AlGaP2Te4Se4 (P1)

This crystal was modelled from AlPS2Se2 (P1) by replacing S by Te, then replacing 50% of the Al by Ga in an ordered pattern.

HSE06: hybrid DFT (our DFT code), gave the structure
r2SCAN: meta-GGA DFT (our DFT code), relaxed for itself

Computing times, on virtual CPUs of a shared AMD EPYC server
Method | k-points | One run
HSE06 (our DFT code) | 3×3×2 | 96 s on 2 CPUs
r2SCAN (our DFT code) | 4×4×3 | 2.9 min on 1 CPU
SCAN (GPAW) | 4×4×3 | not given
N12-SX (VASP) | 3×3×2 | not given
G0W0@PBE (VASP) | 2×2×2 | not given
evGW@r2SCAN (VASP) | 2×2×2 | not given
One run is the wall time to compute the 12-atom cell from scratch, at fixed geometry with those k-points, plus any analysis of its bands, orbitals and charges, which differs between methods. Semilocal runs correct the energies, forces and stresses of HSE06 (our DFT code) and N12-SX (VASP) for a coarse k-mesh, and a single run's time leaves them out.

Spin-orbit coupling is left out of the properties listed below, though the crystal holds Te. The formation energy's elemental references include orthorhombic P. The HSE06 k-mesh is coarse, which can put its gap about 0.05 eV off.

Triclinic, P1 (No. 1), with a = 6.554 Å, b = 6.576 Å, c = 8.643 Å, α = 88.0°, β = 87.6°, γ = 84.0°
Ga (0.985, 0.017, 0.997)
Al (0.482, 0.518, 0.496)
P (0.001, 0.497, 0.739), (0.502, 0.997, 0.240)
Te (0.137, 0.631, 0.972), (0.636, 0.133, 0.473), (0.131, 0.103, 0.264), (0.628, 0.597, 0.765)
Se (0.102, 0.164, 0.749), (0.598, 0.661, 0.251), (0.616, 0.120, 0.015), (0.117, 0.623, 0.514)

Property | Method and value
Band gap (eV) | HSE06 gives 1.47, r2SCAN gives 0.91
Formation energy (eV/atom) | HSE06 gives −0.254, r2SCAN gives −0.251
Volume per atom (Å³) | HSE06 gives 30.83, r2SCAN gives 30.58
Bulk modulus (GPa) | HSE06 gives 17, r2SCAN gives 18

evGW@r2SCAN tends to overestimate gaps. The self-consistent evGW@r2SCAN in the program VASP gives a band gap of 1.90 eV. LDA in the program VASP disagrees on the band gap, giving 0.24 eV. vdW-DF3-opt1 typically makes a semiconductor's gap 1.2 eV too narrow. VdW-DF3-opt1 in the program Quantum ESPRESSO disagrees on the band gap, giving 0.33 eV.

At 0 K, PBEsol in our DFT code finds no imaginary vibration at the zone centre.